Pd4Pt4Ni5 (I4/m)

Pd4Pt4Ni5 was built from Co4Pt4Ni5 (I4/m) by replacing Co by Pd.

Method
We optimised the atoms and lattice with plane-wave PBEsol, keeping the symmetry. For comparison we relaxed it with the machine-learned potential SevenNet-0 and r2SCAN.

Computing times, on virtual CPUs of a shared Intel Xeon server
Method | k-points | One run
PBEsol | 9×9×9 | 1.9 min on 6 CPUs
r2SCAN | 9×9×9 | 2.8 min on 4 CPUs
SevenNet-0 | n/a | under 1 s on 1 CPU
One run is the wall time to compute the 13-atom cell from scratch, at fixed geometry with those k-points, plus any analysis of its bands, orbitals and charges, which differs between methods.

The density of states is a broadened average over interpolated bands, and can be 20% or more from the value at the Fermi level itself. Bulk Pd4Pt4Ni5 was computed with parallel spins. At its relaxed geometry under PBEsol, one antiparallel start ends about 20 meV per magnetic atom higher, and no other order was tried.

Structure
data_Pd4Pt4Ni5
_symmetry_space_group_name_H-M 'I4/m'
_symmetry_Int_Tables_number 87
_cell_length_a 9.672
_cell_length_b 9.672
_cell_length_c 3.684
_cell_angle_alpha 90
_cell_angle_beta 90
_cell_angle_gamma 90
loop_
_atom_site_label
_atom_site_fract_x
_atom_site_fract_y
_atom_site_fract_z
Pd1 0.0797 0.3809 0
Ni1 0 0 0
Ni2 0.4623 0.3185 0
Pt1 0.22 0.1468 0

Properties
Formation energy (eV/atom): PBEsol gives −0.016, SevenNet-0 gives −0.011, r2SCAN gives −0.049
Spin moment per atom (μB): PBEsol gives 0.46, r2SCAN gives 0.56
Volume per atom (Å³): PBEsol gives 13.25, SevenNet-0 gives 13.87, r2SCAN gives 13.57
Bulk modulus (GPa): SevenNet-0 gives 212
Density of states within 0.4 eV of E_F (states/eV per atom): PBEsol gives 1.50, r2SCAN gives 1.11

It has no band gap in PBEsol, and the states at the Fermi level are mainly Ni d, Pt d and Pd d.

Stability
At 0 K, SevenNet-0 finds no imaginary vibration in a supercell of 26 atoms.